NiAuZn2Ge2 (R3m)

NiAuZn2Ge2 was built from PtAuZn2Ge2 (R3m; itself made from PtIn2 by substitution) by replacing Pt by Ni.

The geometry is from PBEsol (VASP, 500 eV cutoff) under symmetry constraints. Values from the machine-learned potential PET-OMat-S follow a separate relaxation.

Computing times, on virtual CPUs of a shared server
Method | k-points | One run
PBEsol (VASP) | 10×10×10 | 3.5 min on 1 CPU
PET-OMat-S | n/a | under 1 s on 1 CPU
One run is the wall time to compute the 6-atom cell from scratch, at fixed geometry with those k-points, plus any analysis of its bands, orbitals and charges, which differs between methods.

The density of states is a broadened average over interpolated bands, and can be 20% or more from the value at the Fermi level itself. The properties listed below are for a state with no moment on Ni.

The crystal is trigonal (R3m). Its primitive cell in fractional coordinates:
a, b, c = 4.046, 4.046, 7.334 Å; α, β, γ = 106.01°, 106.01°, 60°
Zn 0.3693 0.3693 0.108
Zn 0.8865 0.8865 0.6594
Ge 0.1119 0.1119 0.3356
Ge 0.6326 0.6326 0.8978
Ni 0 0 0.0001
Au 0.4997 0.4997 0.4991

At 0 K, PET-OMat-S finds no imaginary vibration in a supercell of 24 atoms.

Formation energy (eV/atom): PBEsol gives −0.140, PET-OMat-S gives −0.135
Volume per atom (Å³): PBEsol gives 16.42, PET-OMat-S gives 17.22
Bulk modulus (GPa): PET-OMat-S gives 92
Density of states at E_F (states/eV per atom): PBEsol gives 0.37

It has no band gap in PBEsol.